Tetragonal AuCu2Zn from first principles

The starting structure is a calculated one from the Alexandria database (agm002207913).

Our DFT code relaxed the cell in r2SCAN, with our DFT code's soft PAW datasets, plane waves to 500 eV, Gaussian smearing of 0.1 eV. A copy was also relaxed with the hybrid HSE06 (our DFT code).

Computing times, on virtual CPUs of a shared AMD EPYC server
Method | k-points | One run
r2SCAN (our DFT code) | 9×9×10 | 24 s on 1 CPU
rMS-RPBEl (VASP) | 9×9×10 | not given
r2SCAN+SOC (our DFT code) | 9×9×10 | 46 s on 1 CPU
HSE06 (our DFT code) | 7×7×8 | 36 s on 2 CPUs
HISS (our DFT code) | 7×7×8 | 37 s on 2 CPUs
One run is the wall time to compute the 4-atom cell from scratch, at fixed geometry with those k-points, plus any analysis of its bands, orbitals and charges, which differs between methods.

The plasma energy is the unscreened one, from the bands' slopes on the Fermi surface, which was sampled on a fine grid of its own, and not on the k-mesh. It is not the plasmon's energy, which is shifted by transitions between bands. Among metals that have been measured, Drude fits to optical data mostly come within 10% of such values for simple and noble metals. They are up to about 40% lower for transition metals and their compounds, and lower still for strongly correlated ones. The mean over directions is a root mean square. Spin-orbit coupling can matter with Au: in tests on metals with 5d elements, it lowered the plasma energy by 5% typically and 17% at most. The resistivity is only the part that phonons cause in a perfect, ordered crystal, by the Boltzmann equation with harmonic phonons and no thermal expansion. In tests, half of 74 compounds measured 1.1 to 2 times r2SCAN's value, or 1.2 to 2.1 times PBEsol's, in part from their defects. A quarter measured more, carbides often several times as much, and a few about a third less than was computed. Spin-orbit coupling is left out, and can matter with Au: in tests with Ta, W, Re, Ir and Pt, leaving it out put the resistivity 4 to 36% low. The mean over directions is the inverse of the mean conductivity, and is near a polycrystal's value. HSE06 tends to make a metal's bands too wide and its moments too large, so a GGA is often nearer to measurement.

Property | Method and value
Formation energy (eV/atom) | r2SCAN gives −0.123, HSE06 gives −0.152
Volume per atom (Å³) | r2SCAN gives 13.52, HSE06 gives 13.98
Resistivity from phonons at 300 K (mean over directions), in μΩ cm | r2SCAN gives 4.78
Drude plasma energy (mean over directions), in eV | r2SCAN gives 8.45

It has no band gap in r2SCAN. It has none in HSE06 or HISS either.

At 0 K, r2SCAN finds no imaginary vibration in a supercell of 256 atoms.

The crystal is tetragonal (P4/mmm). Its primitive cell in extended XYZ format, in Å:
4
Lattice="3.8149 0 0 0 3.8149 0 0 0 3.7168" pbc="T T T"
Cu 0 1.907 1.858
Cu 1.907 0 1.858
Zn 1.907 1.907 0
Au 0 0 0